Computed properties of Lu2NiO4 (Fmmm)

Lu2NiO4 was built from La2NiO4 (I4/mmm) by replacing La by Lu.

HSE06: hybrid DFT (our DFT code), gave the structure
r2SCAN: meta-GGA DFT (our DFT code), relaxed for itself

Computing times, on virtual CPUs of a shared AMD EPYC server
Method | k-points | One run
HSE06 (our DFT code) | 5×5×5 | 53 s on 8 CPUs
HSE06 (VASP) | 3×3×3 | not given
r2SCAN (our DFT code) | 5×5×5 | 79 s on 1 CPU
r2SCAN+rVV10 (our DFT code) | 5×5×5 | 39 s on 4 CPUs
HISS (our DFT code) | 3×3×3 | 50 s on 2 CPUs
PBEsol+DMFT (w2dynamics) | 12×12×12 | not given
One run is the wall time to compute the 14-atom cell from scratch, at fixed geometry with those k-points, plus any analysis of its bands, orbitals and charges, which differs between methods. Semilocal runs correct the energies, forces and stresses of HSE06 (VASP) and HISS (our DFT code) for a coarse k-mesh, and a single run's time leaves them out. DMFT's k-points and times are for primitive cells, which can have fewer atoms, and one run covers its bands and all the iterations of its loop.

To within 0.02 Å, the relaxed crystal has the higher symmetry I4/mmm. A machine-learned potential finds that this structure, once disturbed, distorts and gains at least 217 meV per atom. In a test of crystals so near a higher symmetry, about one in twenty had stopped over 1 meV per atom short of its minimum. Bulk Lu2NiO4 was computed with one antiparallel order, which can lower its symmetry. At its relaxed geometry under PBEsol, the parallel order ends about 135 meV per magnetic atom higher, and no other order was tried. That test may not hold for HSE06, which finds much larger moments.

The crystal is orthorhombic (Fmmm). Its 14-atom cell in extended XYZ format, in Å:
14
Lattice="3.7494 -3.7494 0 3.7488 3.7488 0 1.8747 -1.8747 5.7578" pbc="T T T"
O 3.749 -1.875 0
O 5.624 0 0
O 3.749 -3.749 2.108
O 1.875 -1.875 3.65
O 3.749 1.874 0
O 1.875 0 0
O 3.749 0 2.108
O 5.624 -1.875 3.65
Ni 0 0 0
Ni 3.749 0 0
Lu 3.749 -3.749 4.203
Lu 1.875 -1.875 1.554
Lu 3.749 0 4.203
Lu 5.624 -1.875 1.554

Band gap (eV): HSE06 gives 2.87, r2SCAN gives 1.38
Formation energy (eV/atom): HSE06 gives −2.750, r2SCAN gives −2.800
Volume per atom (Å³): HSE06 gives 11.56, r2SCAN gives 11.45

In HSE06 the gap is indirect; the conduction edge is mainly Lu s, Lu d and O s. PBEsol in our DFT code disagrees on the band gap, giving 0.18 eV. Local-orbital PBEsol in the program CP2K disagrees on the band gap, giving 0.40 eV. Dynamical mean-field theory (PBEsol+DMFT in w2dynamics; U = 8.9 eV and J = 0.93 eV on Ni d; a static U of 8 eV on O p; no 4f states) describes the paramagnet at 600 K. Such results depend on U and J, and a gap is typically 0.6 eV off. The paramagnet is an insulator, whose states are 64% Ni d just below the gap and 3% just above. It has a gap of about 1.4 eV and unscreened d moments of up to 1.8 μB.

At 0 K, PBEsol in our DFT code finds it unstable, with imaginary vibration at the zone centre (down to 232i cm⁻¹).